Relaxed structures: MgGa3

In MgGa3, every Ga atom was replaced by Li, In or Sn. Each began in the structure of MgGa3, and the atoms and the lattice relaxed within its symmetry.

MgLi3 (Pm-3m), relaxed in PBEsol (VASP):
{"group": "Pm-3m", "cell": {"a": 4.302}, "sites": [["Li", "3c", 0, 0.5, 0.5], ["Mg", "1a", 0, 0, 0]]}

MgLi3 (Pm-3m), relaxed in LDA (Quantum ESPRESSO):
{"group": "Pm-3m", "cell": {"a": 4.229}, "sites": [["Li", "3c", 0, 0.5, 0.5], ["Mg", "1a", 0, 0, 0]]}

MgLi3 (Pm-3m), relaxed in r2SCAN (VASP):
{"group": "Pm-3m", "cell": {"a": 4.331}, "sites": [["Li", "3c", 0, 0.5, 0.5], ["Mg", "1a", 0, 0, 0]]}

MgLi3 (Pm-3m), relaxed in HSE06 (VASP):
{"group": "Pm-3m", "cell": {"a": 4.334}, "sites": [["Li", "3c", 0, 0.5, 0.5], ["Mg", "1a", 0, 0, 0]]}

MgIn3 (Pm-3m), relaxed in HSE06 (VASP):
{"group": "Pm-3m", "cell": {"a": 4.597}, "sites": [["In", "3c", 0, 0.5, 0.5], ["Mg", "1a", 0, 0, 0]]}

MgSn3 (Pm-3m), relaxed in HSE06 (VASP):
{"group": "Pm-3m", "cell": {"a": 4.664}, "sites": [["Mg", "1a", 0, 0, 0], ["Sn", "3c", 0, 0.5, 0.5]]}

MgLi3 (Pm-3m), held on the lattice of MgGa3, relaxed in PBEsol (VASP):
{"group": "Pm-3m", "cell": {"a": 4.144}, "sites": [["Li", "3c", 0, 0.5, 0.5], ["Mg", "1a", 0, 0, 0]]}

MgLi3 (Pm-3m), held on the lattice of MgGa3, relaxed in LDA (Quantum ESPRESSO):
{"group": "Pm-3m", "cell": {"a": 4.09}, "sites": [["Li", "3c", 0, 0.5, 0.5], ["Mg", "1a", 0, 0, 0]]}

MgLi3 (Pm-3m), held on the lattice of MgGa3, relaxed in r2SCAN (VASP):
{"group": "Pm-3m", "cell": {"a": 4.148}, "sites": [["Li", "3c", 0, 0.5, 0.5], ["Mg", "1a", 0, 0, 0]]}

MgLi3 (Pm-3m), held on the lattice of MgGa3, relaxed in HSE06 (VASP):
{"group": "Pm-3m", "cell": {"a": 4.177}, "sites": [["Li", "3c", 0, 0.5, 0.5], ["Mg", "1a", 0, 0, 0]]}
